Computed properties of Ni7PdCu2Ag2 (P1)

This crystal was derived from Pd4CuIn (C2/m) by replacing In by Ag, then replacing 87.5% of the Pd by Ni in an ordered pattern.

Structure relaxed by PBEsol in the program VASP. Also run on that structure: r2SCAN (VASP). Relaxed separately: the machine-learned potential MACE-MPA-0.

Computing times, on virtual CPUs of a shared Intel Xeon server
Method | k-points | One run
PBEsol (VASP) | 7×6×5 | 4.4 min on 16 CPUs
r2SCAN (VASP) | 7×6×5 | 76 min on 16 CPUs
MACE-MPA-0 | n/a | under 1 s on 1 CPU
One run is the wall time to compute the 12-atom cell from scratch, at fixed geometry with those k-points, plus any analysis of its bands, orbitals and charges, which differs between methods.

The density of states is a broadened average over interpolated bands, and can be 20% or more from the value at the Fermi level itself. The spins were started parallel, and another order may lie lower.

Property | PBEsol | MACE-MPA-0 | r2SCAN
Formation energy (eV/atom) | 0.144 | 0.152 | n/a
Spin moment per atom (μB) | 0.28 | n/a | 0.38
Volume per atom (Å³) | 11.96 | 12.63 | n/a
Bulk modulus (GPa) | n/a | 149 | n/a
Density of states within 0.4 eV of E_F (states/eV per atom) | 1.43 | n/a | 1.00

It has no band gap in PBEsol, and the states at the Fermi level are mainly Ni d.

At 0 K, MACE-MPA-0 finds no imaginary vibration in a supercell of 24 atoms. In PBEsol it is unstable against its elements.

The crystal is triclinic (P1). Its primitive cell in POSCAR format:
Ni7PdCu2Ag2
1.0
4.0634 -1.8084 0.0303
2.4599 1.8061 4.8964
-1.6043 -3.621 4.8706
Cu Ni Pd Ag
2 7 1 2
Direct
0.9999 0.0084 0.9942
0.5021 0.496 0.5045
0.4031 0.2508 0.9125
0.9166 0.7349 0.4211
0.0914 0.262 0.5841
0.1691 0.4936 0.1763
0.6533 0.0105 0.6657
0.8358 0.4944 0.8247
0.3405 0.9985 0.3339
0.592 0.7584 0.0844
0.757 0.2397 0.2524
0.2391 0.7528 0.7462